Relaxed structures: Ba3Al2MoO9

Hydrostatic pressure was applied to Ba3Al2MoO9. The atoms and the lattice relaxed at each pressure.

Ba3Al2MoO9 (P-3m1), relaxed in HSE06 (our DFT code):
{"group": "P-3m1", "cell": {"a": 5.568, "c": 6.847}, "sites": [["Al", "2d", "1/3", "2/3", 0.8601], ["Ba", "1a", 0, 0, 0], ["Ba", "2d", "1/3", "2/3", 0.3274], ["Mo", "1b", 0, 0, 0.5], ["O", "3e", 0, 0.5, 0], ["O", "6i", 0.1629, 0.3259, 0.6615]]}

Ba3Al2MoO9 (P-3m1), relaxed in B3LYP+SOC (our DFT code):
{"group": "P-3m1", "cell": {"a": 5.631, "c": 6.931}, "sites": [["Al", "2d", "1/3", "2/3", 0.864], ["Ba", "1a", 0, 0, 0], ["Ba", "2d", "1/3", "2/3", 0.33], ["Mo", "1b", 0, 0, 0.5], ["O", "3e", 0, 0.5, 0], ["O", "6i", 0.1624, 0.3248, 0.6614]]}

Ba3Al2MoO9 (P-3m1), relaxed in LDA (SIESTA):
{"group": "P-3m1", "cell": {"a": 5.52, "c": 6.778}, "sites": [["Al", "2d", "1/3", "2/3", 0.8556], ["Ba", "1a", 0, 0, 0], ["Ba", "2d", "1/3", "2/3", 0.3252], ["Mo", "1b", 0, 0, 0.5], ["O", "3e", 0, 0.5, 0], ["O", "6i", 0.1654, 0.3309, 0.6636]]}

Ba3Al2MoO9 (P-3m1), at 2 GPa, relaxed in HSE06 (our DFT code):
{"group": "P-3m1", "cell": {"a": 5.544, "c": 6.817}, "sites": [["Al", "2d", "1/3", "2/3", 0.8589], ["Ba", "1a", 0, 0, 0], ["Ba", "2d", "1/3", "2/3", 0.3265], ["Mo", "1b", 0, 0, 0.5], ["O", "3e", 0, 0.5, 0], ["O", "6i", 0.1634, 0.3268, 0.6618]]}

Ba3Al2MoO9 (P-3m1), at 2 GPa, relaxed in PBEsol (our DFT code):
{"group": "P-3m1", "cell": {"a": 5.531, "c": 6.793}, "sites": [["Al", "2d", "1/3", "2/3", 0.8558], ["Ba", "1a", 0, 0, 0], ["Ba", "2d", "1/3", "2/3", 0.325], ["Mo", "1b", 0, 0, 0.5], ["O", "3e", 0, 0.5, 0], ["O", "6i", 0.165, 0.3301, 0.6632]]}

Ba3Al2MoO9 (P-3m1), at 2 GPa, relaxed in r2SCAN (our DFT code):
{"group": "P-3m1", "cell": {"a": 5.561, "c": 6.834}, "sites": [["Al", "2d", "1/3", "2/3", 0.8586], ["Ba", "1a", 0, 0, 0], ["Ba", "2d", "1/3", "2/3", 0.3267], ["Mo", "1b", 0, 0, 0.5], ["O", "3e", 0, 0.5, 0], ["O", "6i", 0.1644, 0.3288, 0.6629]]}

Ba3Al2MoO9 (P-3m1), at 2 GPa, relaxed in B3LYP+SOC (our DFT code):
{"group": "P-3m1", "cell": {"a": 5.605, "c": 6.897}, "sites": [["Al", "2d", "1/3", "2/3", 0.8624], ["Ba", "1a", 0, 0, 0], ["Ba", "2d", "1/3", "2/3", 0.3289], ["Mo", "1b", 0, 0, 0.5], ["O", "3e", 0, 0.5, 0], ["O", "6i", 0.163, 0.3259, 0.6618]]}

Ba3Al2MoO9 (P-3m1), at 4 GPa, relaxed in HSE06 (our DFT code):
{"group": "P-3m1", "cell": {"a": 5.522, "c": 6.789}, "sites": [["Al", "2d", "1/3", "2/3", 0.8578], ["Ba", "1a", 0, 0, 0], ["Ba", "2d", "1/3", "2/3", 0.3258], ["Mo", "1b", 0, 0, 0.5], ["O", "3e", 0, 0.5, 0], ["O", "6i", 0.1638, 0.3276, 0.6621]]}

Ba3Al2MoO9 (P-3m1), at 4 GPa, relaxed in PBEsol (our DFT code):
{"group": "P-3m1", "cell": {"a": 5.509, "c": 6.765}, "sites": [["Al", "2d", "1/3", "2/3", 0.8551], ["Ba", "1a", 0, 0, 0], ["Ba", "2d", "1/3", "2/3", 0.3246], ["Mo", "1b", 0, 0, 0.5], ["O", "3e", 0, 0.5, 0], ["O", "6i", 0.1654, 0.3308, 0.6635]]}

Ba3Al2MoO9 (P-3m1), at 4 GPa, relaxed in r2SCAN (our DFT code):
{"group": "P-3m1", "cell": {"a": 5.539, "c": 6.806}, "sites": [["Al", "2d", "1/3", "2/3", 0.8576], ["Ba", "1a", 0, 0, 0], ["Ba", "2d", "1/3", "2/3", 0.3261], ["Mo", "1b", 0, 0, 0.5], ["O", "3e", 0, 0.5, 0], ["O", "6i", 0.1648, 0.3296, 0.6631]]}

Ba3Al2MoO9 (P-3m1), at 4 GPa, relaxed in B3LYP+SOC (our DFT code):
{"group": "P-3m1", "cell": {"a": 5.581, "c": 6.865}, "sites": [["Al", "2d", "1/3", "2/3", 0.861], ["Ba", "1a", 0, 0, 0], ["Ba", "2d", "1/3", "2/3", 0.3279], ["Mo", "1b", 0, 0, 0.5], ["O", "3e", 0, 0.5, 0], ["O", "6i", 0.1634, 0.3269, 0.6621]]}

Ba3Al2MoO9 (P-3m1), at 6 GPa, relaxed in HSE06 (our DFT code):
{"group": "P-3m1", "cell": {"a": 5.502, "c": 6.762}, "sites": [["Al", "2d", "1/3", "2/3", 0.8569], ["Ba", "1a", 0, 0, 0], ["Ba", "2d", "1/3", "2/3", 0.3253], ["Mo", "1b", 0, 0, 0.5], ["O", "3e", 0, 0.5, 0], ["O", "6i", 0.1642, 0.3284, 0.6623]]}

Ba3Al2MoO9 (P-3m1), at 6 GPa, relaxed in PBEsol (our DFT code):
{"group": "P-3m1", "cell": {"a": 5.489, "c": 6.74}, "sites": [["Al", "2d", "1/3", "2/3", 0.8544], ["Ba", "1a", 0, 0, 0], ["Ba", "2d", "1/3", "2/3", 0.3242], ["Mo", "1b", 0, 0, 0.5], ["O", "3e", 0, 0.5, 0], ["O", "6i", 0.1658, 0.3315, 0.6637]]}

Ba3Al2MoO9 (P-3m1), at 6 GPa, relaxed in r2SCAN (our DFT code):
{"group": "P-3m1", "cell": {"a": 5.519, "c": 6.78}, "sites": [["Al", "2d", "1/3", "2/3", 0.8568], ["Ba", "1a", 0, 0, 0], ["Ba", "2d", "1/3", "2/3", 0.3256], ["Mo", "1b", 0, 0, 0.5], ["O", "3e", 0, 0.5, 0], ["O", "6i", 0.1652, 0.3303, 0.6634]]}

Ba3Al2MoO9 (P-3m1), at 6 GPa, relaxed in B3LYP+SOC (our DFT code):
{"group": "P-3m1", "cell": {"a": 5.559, "c": 6.837}, "sites": [["Al", "2d", "1/3", "2/3", 0.8598], ["Ba", "1a", 0, 0, 0], ["Ba", "2d", "1/3", "2/3", 0.3271], ["Mo", "1b", 0, 0, 0.5], ["O", "3e", 0, 0.5, 0], ["O", "6i", 0.1639, 0.3278, 0.6624]]}

Ba3Al2MoO9 (P-3m1), at 6 GPa, relaxed in LDA (SIESTA):
{"group": "P-3m1", "cell": {"a": 5.461, "c": 6.704}, "sites": [["Al", "2d", "1/3", "2/3", 0.8539], ["Ba", "1a", 0, 0, 0], ["Ba", "2d", "1/3", "2/3", 0.3243], ["Mo", "1b", 0, 0, 0.5], ["O", "3e", 0, 0.5, 0], ["O", "6i", 0.1664, 0.3329, 0.6643]]}
